Relaxed structures: MnFeAl

In MnFeAl, every Fe atom was replaced by Cr, Co, Ni or Ru. Each began in the structure of MnFeAl, and the atoms and the lattice relaxed within its symmetry.

MnFeAl (P4/nmm), spin-polarized, relaxed in LDA (VASP) (doubtful):
{"group": "P4/nmm", "origin": 2, "cell": {"a": 2.738, "c": 8.732}, "sites": [["Al", "2c", 0.25, 0.25, 0.253], ["Fe", "2c", 0.25, 0.25, 0.5772], ["Mn", "2c", 0.25, 0.25, 0.9279]]}

MnFeAl (P4/nmm), spin-polarized, relaxed in rMS-RPBEl (VASP) (doubtful):
{"group": "P4/nmm", "origin": 2, "cell": {"a": 2.85, "c": 8.755}, "sites": [["Al", "2c", 0.25, 0.25, 0.2512], ["Fe", "2c", 0.25, 0.25, 0.5722], ["Mn", "2c", 0.25, 0.25, 0.9327]]}

MnFeAl (P4/nmm), spin-polarized, relaxed in HSE06 (our DFT code) (doubtful):
{"group": "P4/nmm", "origin": 2, "cell": {"a": 3.017, "c": 9.552}, "sites": [["Al", "2c", 0.25, 0.25, 0.2788], ["Fe", "2c", 0.25, 0.25, 0.5634], ["Mn", "2c", 0.25, 0.25, 0.905]]}

MnCrAl (P4/nmm), relaxed in LDA (VASP):
{"group": "P4/nmm", "origin": 2, "cell": {"a": 2.826, "c": 8.575}, "sites": [["Al", "2c", 0.25, 0.25, 0.2471], ["Cr", "2c", 0.25, 0.25, 0.5656], ["Mn", "2c", 0.25, 0.25, 0.9279]]}

MnCrAl (P4/nmm), relaxed in rMS-RPBEl (VASP):
{"group": "P4/nmm", "origin": 2, "cell": {"a": 2.867, "c": 8.711}, "sites": [["Al", "2c", 0.25, 0.25, 0.2462], ["Cr", "2c", 0.25, 0.25, 0.565], ["Mn", "2c", 0.25, 0.25, 0.9303]]}

MnCrAl (P4/nmm), relaxed in r2SCAN (our DFT code):
{"group": "P4/nmm", "origin": 2, "cell": {"a": 2.862, "c": 8.666}, "sites": [["Al", "2c", 0.25, 0.25, 0.2466], ["Cr", "2c", 0.25, 0.25, 0.5658], ["Mn", "2c", 0.25, 0.25, 0.9291]]}

MnCrAl (P4/nmm), relaxed in HSE06 (our DFT code):
{"group": "P4/nmm", "origin": 2, "cell": {"a": 2.861, "c": 8.597}, "sites": [["Al", "2c", 0.25, 0.25, 0.2464], ["Cr", "2c", 0.25, 0.25, 0.5656], ["Mn", "2c", 0.25, 0.25, 0.9349]]}

MnCoAl (P4/nmm), spin-polarized, relaxed in LDA (VASP):
{"group": "P4/nmm", "origin": 2, "cell": {"a": 2.739, "c": 8.738}, "sites": [["Al", "2c", 0.25, 0.25, 0.2528], ["Co", "2c", 0.25, 0.25, 0.5799], ["Mn", "2c", 0.25, 0.25, 0.9278]]}

MnCoAl (P4/nmm), spin-polarized, relaxed in rMS-RPBEl (VASP):
{"group": "P4/nmm", "origin": 2, "cell": {"a": 2.803, "c": 8.791}, "sites": [["Al", "2c", 0.25, 0.25, 0.2519], ["Co", "2c", 0.25, 0.25, 0.5772], ["Mn", "2c", 0.25, 0.25, 0.9293]]}

MnCoAl (P4/nmm), spin-polarized, relaxed in HSE06 (our DFT code) (doubtful):
{"group": "P4/nmm", "origin": 2, "cell": {"a": 2.964, "c": 9.741}, "sites": [["Al", "2c", 0.25, 0.25, 0.287], ["Co", "2c", 0.25, 0.25, 0.5687], ["Mn", "2c", 0.25, 0.25, 0.9042]]}

MnNiAl (P4/nmm), relaxed in LDA (VASP):
{"group": "P4/nmm", "origin": 2, "cell": {"a": 2.755, "c": 8.665}, "sites": [["Al", "2c", 0.25, 0.25, 0.2561], ["Mn", "2c", 0.25, 0.25, 0.929], ["Ni", "2c", 0.25, 0.25, 0.5864]]}

MnNiAl (P4/nmm), relaxed in rMS-RPBEl (VASP):
{"group": "P4/nmm", "origin": 2, "cell": {"a": 2.811, "c": 8.689}, "sites": [["Al", "2c", 0.25, 0.25, 0.2562], ["Mn", "2c", 0.25, 0.25, 0.9292], ["Ni", "2c", 0.25, 0.25, 0.5864]]}

MnNiAl (P4/nmm), relaxed in r2SCAN (our DFT code):
{"group": "P4/nmm", "origin": 2, "cell": {"a": 2.786, "c": 8.739}, "sites": [["Al", "2c", 0.25, 0.25, 0.2556], ["Mn", "2c", 0.25, 0.25, 0.929], ["Ni", "2c", 0.25, 0.25, 0.5872]]}

MnNiAl (P4/nmm), relaxed in HSE06 (our DFT code):
{"group": "P4/nmm", "origin": 2, "cell": {"a": 2.813, "c": 8.584}, "sites": [["Al", "2c", 0.25, 0.25, 0.2556], ["Mn", "2c", 0.25, 0.25, 0.9341], ["Ni", "2c", 0.25, 0.25, 0.5916]]}

MnRuAl (P4/nmm), relaxed in LDA (VASP):
{"group": "P4/nmm", "origin": 2, "cell": {"a": 2.797, "c": 9.218}, "sites": [["Al", "2c", 0.25, 0.25, 0.2311], ["Mn", "2c", 0.25, 0.25, 0.9314], ["Ru", "2c", 0.25, 0.25, 0.593]]}

MnRuAl (P4/nmm), relaxed in rMS-RPBEl (VASP):
{"group": "P4/nmm", "origin": 2, "cell": {"a": 2.85, "c": 9.231}, "sites": [["Al", "2c", 0.25, 0.25, 0.2325], ["Mn", "2c", 0.25, 0.25, 0.933], ["Ru", "2c", 0.25, 0.25, 0.5929]]}

MnRuAl (P4/nmm), relaxed in r2SCAN (our DFT code):
{"group": "P4/nmm", "origin": 2, "cell": {"a": 2.84, "c": 9.204}, "sites": [["Al", "2c", 0.25, 0.25, 0.2323], ["Mn", "2c", 0.25, 0.25, 0.9324], ["Ru", "2c", 0.25, 0.25, 0.5938]]}

MnRuAl (P4/nmm), relaxed in HSE06 (our DFT code):
{"group": "P4/nmm", "origin": 2, "cell": {"a": 2.846, "c": 9.086}, "sites": [["Al", "2c", 0.25, 0.25, 0.2325], ["Mn", "2c", 0.25, 0.25, 0.9353], ["Ru", "2c", 0.25, 0.25, 0.593]]}

MnRuAl (P4/nmm), held on the lattice of MnFeAl, relaxed in PBEsol (our DFT code):
{"group": "P4/nmm", "origin": 2, "cell": {"a": 2.799, "c": 8.726}, "sites": [["Al", "2c", 0.25, 0.25, 0.232], ["Mn", "2c", 0.25, 0.25, 0.9294], ["Ru", "2c", 0.25, 0.25, 0.5952]]}

MnRuAl (P4/nmm), held on the lattice of MnFeAl, relaxed in LDA (VASP):
{"group": "P4/nmm", "origin": 2, "cell": {"a": 2.718, "c": 8.801}, "sites": [["Al", "2c", 0.25, 0.25, 0.2297], ["Mn", "2c", 0.25, 0.25, 0.9294], ["Ru", "2c", 0.25, 0.25, 0.5953]]}

MnRuAl (P4/nmm), held on the lattice of MnFeAl, relaxed in rMS-RPBEl (VASP):
{"group": "P4/nmm", "origin": 2, "cell": {"a": 2.85, "c": 8.755}, "sites": [["Al", "2c", 0.25, 0.25, 0.233], ["Mn", "2c", 0.25, 0.25, 0.9316], ["Ru", "2c", 0.25, 0.25, 0.5948]]}

MnRuAl (P4/nmm), held on the lattice of MnFeAl, relaxed in r2SCAN (our DFT code):
{"group": "P4/nmm", "origin": 2, "cell": {"a": 2.861, "c": 8.678}, "sites": [["Al", "2c", 0.25, 0.25, 0.2338], ["Mn", "2c", 0.25, 0.25, 0.931], ["Ru", "2c", 0.25, 0.25, 0.5957]]}

MnRuAl (P4/nmm), held on the lattice of MnFeAl, relaxed in HSE06 (our DFT code):
{"group": "P4/nmm", "origin": 2, "cell": {"a": 3.016, "c": 9.55}, "sites": [["Al", "2c", 0.25, 0.25, 0.2392], ["Mn", "2c", 0.25, 0.25, 0.9404], ["Ru", "2c", 0.25, 0.25, 0.5905]]}
